Magnetic moments of Gd4CdCoS8 (F-43m)

The starting structure is that of CuCr4FeS8 (F-43m), with Cr replaced by Gd, Cu replaced by Cd, and Fe replaced by Co.

VASP relaxed the atoms and the lattice in PBE+U, with PBE PAW potentials (S, Co, Cd, Gd), a 520 eV cutoff, Gaussian smearing of 0.05 eV, U = 6 eV on Gd f and 4×4×4 k-points along the computed cell's own vectors. The spins are collinear and spin–orbit coupling is left out, so no moment has an orbital part. An atom's moment is the part within a sphere round it, so the atoms' moments needn't add up to the cell's. In a test, such moments on V to Ni lay typically 0.2 to 0.4 μB from measured ordered moments. In a test, a search of spin orders like the one below ended with antiparallel spins for three in four known antiferromagnets, and with parallel ones for seven in eight ferromagnets.

Computing times, on virtual CPUs of a shared Intel Xeon server
Method | k-points | Work | Runs | Total CPU time
PBE+U (VASP) | 4×4×4 | 1 cell of 14 atoms, relaxed | 4 | 4.4 h
A total includes any relaxation, mostly from another method's geometry, and further runs for band edges, spin states, other properties or references, whose cells and meshes can differ.

The PBE+U formation energy is against the pure elements, each relaxed by the same method. It includes the fitted corrections of Wang et al. (2021) that the Materials Project uses: −0.503 eV for each S. In a test on known compounds, such values lay typically 0.05 eV per atom from measured enthalpies, and over 0.18 in one case of ten. It doesn't show whether the crystal is stable against other compounds.

The crystal is cubic (F-43m). Its 14-atom cell in extended XYZ format, in Å:
14
Lattice="0 5.6154 5.6154 5.6154 0 5.6154 5.6154 5.6154 0" pbc="T T T"
S 1.387 4.228 4.228
S 1.387 1.387 1.387
S 4.228 1.387 4.228
S 4.228 4.228 1.387
S 6.945 4.286 4.286
S 6.945 6.945 6.945
S 4.286 4.286 6.945
S 4.286 6.945 4.286
Co 0 0 0
Cd 8.423 8.423 8.423
Gd 7.029 7.029 4.202
Gd 7.029 4.202 7.029
Gd 4.202 7.029 7.029
Gd 4.202 4.202 4.202

Spin moments in μB, in the same order of atoms:
PBE+U: 0.02 0.02 0.02 0.02 −0.03 −0.03 −0.03 −0.03 2.36 0.00 6.87 6.87 6.87 6.87

Property | Method and value
Net spin moment of the 14-atom cell | PBE+U gives 31.00 μB
Formation energy | PBE+U gives −1.783 eV/atom
Volume | PBE+U gives 25.30 Å³ per atom

In PBE+U the state given has parallel spins, and a gap at the computed k-points. Its spins started with sizes of 4 μB on Co and 7 μB on Gd. The crystal was first relaxed from a start with parallel spins, and two other patterns of signs were then tried at that geometry. The first state is the one given. The nearest other had antiparallel spins that don't cancel, with a net moment of 3.00 μB for this cell, and lay 4 meV per atom of Co or Gd above it. So small a difference leaves the true order open. The relaxation kept the symmetry of the atoms and their starting spins. Any distortions of under 0.02 Å were then averaged out.